Relaxed structures: Rb2SrSnIBr5

Hydrostatic pressure was applied to Rb2SrSnIBr5. The atoms and the lattice relaxed at each pressure.

Rb2SrSnIBr5 (Pmmm), at 0.5 GPa, relaxed in PBEsol (GPAW):
{"group": "Pmmm", "cell": {"a": 5.754, "b": 6.055, "c": 11.557}, "sites": [["Br", "1b", 0.5, 0, 0], ["Br", "1e", 0, 0.5, 0], ["Br", "1g", 0, 0.5, 0.5], ["Br", "2t", 0.5, 0.5, 0.2456], ["I", "1d", 0.5, 0, 0.5], ["Rb", "2q", 0, 0, 0.2344], ["Sn", "1f", 0.5, 0.5, 0], ["Sr", "1h", 0.5, 0.5, 0.5]]}

Rb2SrSnIBr5 (Pmmm), at 1 GPa, relaxed in PBEsol (GPAW):
{"group": "Pmmm", "cell": {"a": 5.714, "b": 6.007, "c": 11.473}, "sites": [["Br", "1b", 0.5, 0, 0], ["Br", "1e", 0, 0.5, 0], ["Br", "1g", 0, 0.5, 0.5], ["Br", "2t", 0.5, 0.5, 0.2459], ["I", "1d", 0.5, 0, 0.5], ["Rb", "2q", 0, 0, 0.2352], ["Sn", "1f", 0.5, 0.5, 0], ["Sr", "1h", 0.5, 0.5, 0.5]]}

Rb2SrSnIBr5 (Pmmm), at 2 GPa, relaxed in PBEsol (GPAW):
{"group": "Pmmm", "cell": {"a": 5.644, "b": 5.924, "c": 11.329}, "sites": [["Br", "1b", 0.5, 0, 0], ["Br", "1e", 0, 0.5, 0], ["Br", "1g", 0, 0.5, 0.5], ["Br", "2t", 0.5, 0.5, 0.2463], ["I", "1d", 0.5, 0, 0.5], ["Rb", "2q", 0, 0, 0.2364], ["Sn", "1f", 0.5, 0.5, 0], ["Sr", "1h", 0.5, 0.5, 0.5]]}
